Relaxed structures: UFe8Al4

In UFe8Al4, one Al atom in 8 was replaced by Si, Ge or Sn. All runs used one cell of 26 atoms, in which the atoms and the lattice relaxed.

Si substituting for Al in UFe8Al4 (C2/m), 1 in 8, spin-polarized, relaxed in PBEsol (doubtful):
26
Lattice="4.1736 -4.1756 -2.352 -4.1736 -4.1756 2.352 -4.1736 4.1756 -7.0559" pbc="T T T"
Fe -0.005 -1.871 -7.063
Fe -1.908 -0.008 -7.057
Fe -6.247 -2.088 -5.882
Fe -2.109 -2.076 -5.882
Fe -2.093 2.084 -5.881
Fe -2.321 -4.171 -4.703
Al 0 -2.888 -4.704
Fe -4.179 -2.287 -4.73
Al -5.452 0.009 -4.683
Al -2.901 0.012 -4.684
Fe -2.086 -6.255 -3.526
Fe -2.088 -2.079 -3.53
U -4.174 -4.169 -2.352
Al -1.273 -4.164 -2.371
Al 1.278 -4.167 -2.373
Al -4.174 -1.273 -2.352
Fe -1.852 0.005 -2.352
Fe 0.005 -1.871 -2.345
Fe -2.065 -6.251 -1.174
Fe 2.073 -6.264 -1.174
Fe -2.081 -2.092 -1.175
Si 0 -5.504 0
Fe -2.265 -4.183 0.001
Al 0 -2.955 0
Fe -4.168 -2.287 0.026
U 0 -0.019 0

Ge substituting for Al in UFe8Al4 (C2/m), 1 in 8, spin-polarized, relaxed in PBEsol (doubtful):
26
Lattice="4.1867 -4.1832 -2.3636 -4.1867 -4.1832 2.3636 -4.1864 4.1832 -7.0901" pbc="T T T"
Fe -2.098 2.092 -8.266
Fe 0.001 -1.893 -7.101
Fe -1.872 0.001 -7.092
Fe -2.092 -2.077 -5.901
Fe -2.1 2.09 -5.907
Fe -2.328 -4.177 -4.727
Al 0 -2.891 -4.727
Fe -4.189 -2.298 -4.718
Al -5.473 0.011 -4.698
Al -2.904 0.013 -4.698
Fe -2.096 -6.263 -3.545
Fe -2.09 -2.08 -3.545
U -4.187 -4.172 -2.363
Al -1.283 -4.17 -2.392
Al 1.286 -4.172 -2.392
Fe 0 -1.893 -2.353
Al -4.187 -1.273 -2.363
Fe -1.858 0.006 -2.363
Fe -2.094 -6.26 -1.189
Fe -2.086 -2.093 -1.183
Ge 0 -5.515 0
Fe -2.315 -4.182 0.001
Al 0 -2.95 0
Fe -4.184 -2.298 -0.008
U 0 -0.028 0
Fe -2.088 -2.091 1.176

Sn substituting for Al in UFe8Al4 (C2/m), 1 in 8, spin-polarized, relaxed in PBEsol (doubtful):
26
Lattice="4.2215 -4.2169 -2.3781 -4.2215 -4.2169 2.3781 -4.2219 4.2169 -7.1349" pbc="T T T"
Fe 0.014 -1.925 -7.143
Fe -1.834 0.018 -7.136
Fe -6.283 2.111 -5.967
Fe -2.056 -2.095 -5.921
Fe -2.115 2.111 -5.937
Fe -2.34 -4.21 -4.757
Al 0 -2.918 -4.757
Fe -4.22 -2.352 -4.69
Al -5.526 0.012 -4.717
Al -2.917 0.01 -4.717
Fe -2.12 -6.313 -3.573
Fe -2.102 -2.096 -3.562
Fe 2.056 -2.095 -3.592
U -4.222 -4.202 -2.378
Al -1.305 -4.207 -2.418
Al 1.304 -4.205 -2.418
Fe -0.015 -1.925 -2.37
Al -4.222 -1.283 -2.378
Fe -1.881 0.007 -2.378
Fe -2.107 -2.106 -1.198
Fe 2.061 -2.105 -1.168
Fe -4.224 -2.352 -0.067
Sn 0 -5.531 0
Fe -2.388 -4.199 0.001
Al 0 -2.907 0
U 0 -0.062 0
